Relaxed structures: TiCoSi

A uniaxial stress strained TiCoSi along [100]. Positive strain is tensile. The atoms and the rest of the lattice relaxed, so that the only stress is the imposed one.

TiCoSi (Pnma), -2% uniaxial strain along [100], relaxed in r2SCAN (VASP):
{"group": "Pnma", "cell": {"a": 5.977, "b": 3.713, "c": 6.853}, "sites": [["Co", "4c", 0.1471, 0.25, 0.4344], ["Si", "4c", 0.2272, 0.75, 0.612], ["Ti", "4c", 0.0146, 0.25, 0.8063]]}

TiCoSi (Pnma), -2% uniaxial strain along [100], relaxed in PBEsol (VASP):
{"group": "Pnma", "cell": {"a": 5.935, "b": 3.698, "c": 6.843}, "sites": [["Co", "4c", 0.1486, 0.25, 0.436], ["Si", "4c", 0.2278, 0.75, 0.6141], ["Ti", "4c", 0.0164, 0.25, 0.8079]]}

TiCoSi (Pnma), -1% uniaxial strain along [100], relaxed in r2SCAN (VASP):
{"group": "Pnma", "cell": {"a": 6.038, "b": 3.702, "c": 6.838}, "sites": [["Co", "4c", 0.1456, 0.25, 0.4336], ["Si", "4c", 0.2267, 0.75, 0.6117], ["Ti", "4c", 0.0137, 0.25, 0.8064]]}

TiCoSi (Pnma), -1% uniaxial strain along [100], relaxed in PBEsol (VASP):
{"group": "Pnma", "cell": {"a": 5.996, "b": 3.686, "c": 6.828}, "sites": [["Co", "4c", 0.1469, 0.25, 0.4351], ["Si", "4c", 0.2274, 0.75, 0.6136], ["Ti", "4c", 0.0155, 0.25, 0.8077]]}

TiCoSi (Pnma), +1% uniaxial strain along [100], relaxed in r2SCAN (VASP):
{"group": "Pnma", "cell": {"a": 6.16, "b": 3.683, "c": 6.805}, "sites": [["Co", "4c", 0.1425, 0.25, 0.4322], ["Si", "4c", 0.2261, 0.75, 0.611], ["Ti", "4c", 0.0119, 0.25, 0.8064]]}

TiCoSi (Pnma), +1% uniaxial strain along [100], relaxed in PBEsol (VASP):
{"group": "Pnma", "cell": {"a": 6.117, "b": 3.664, "c": 6.796}, "sites": [["Co", "4c", 0.1437, 0.25, 0.4337], ["Si", "4c", 0.2266, 0.75, 0.6131], ["Ti", "4c", 0.0138, 0.25, 0.8081]]}

TiCoSi (Pnma), +2% uniaxial strain along [100], relaxed in r2SCAN (VASP):
{"group": "Pnma", "cell": {"a": 6.221, "b": 3.675, "c": 6.788}, "sites": [["Co", "4c", 0.141, 0.25, 0.4316], ["Si", "4c", 0.2258, 0.75, 0.6108], ["Ti", "4c", 0.0111, 0.25, 0.8065]]}

TiCoSi (Pnma), +2% uniaxial strain along [100], relaxed in PBEsol (VASP):
{"group": "Pnma", "cell": {"a": 6.177, "b": 3.655, "c": 6.78}, "sites": [["Co", "4c", 0.1421, 0.25, 0.4329], ["Si", "4c", 0.2265, 0.75, 0.6127], ["Ti", "4c", 0.0129, 0.25, 0.808]]}

TiCoSi (Pnma), +2% uniaxial strain along [100], other dimensions held, relaxed in r2SCAN (VASP):
{"group": "Pnma", "cell": {"a": 6.221, "b": 3.693, "c": 6.821}, "sites": [["Co", "4c", 0.1412, 0.25, 0.4317], ["Si", "4c", 0.2259, 0.75, 0.6106], ["Ti", "4c", 0.0112, 0.25, 0.8059]]}

TiCoSi (Pnma), +2% uniaxial strain along [100], other dimensions held, relaxed in PBEsol (VASP):
{"group": "Pnma", "cell": {"a": 6.177, "b": 3.675, "c": 6.812}, "sites": [["Co", "4c", 0.1424, 0.25, 0.4331], ["Si", "4c", 0.2265, 0.75, 0.6125], ["Ti", "4c", 0.013, 0.25, 0.8075]]}
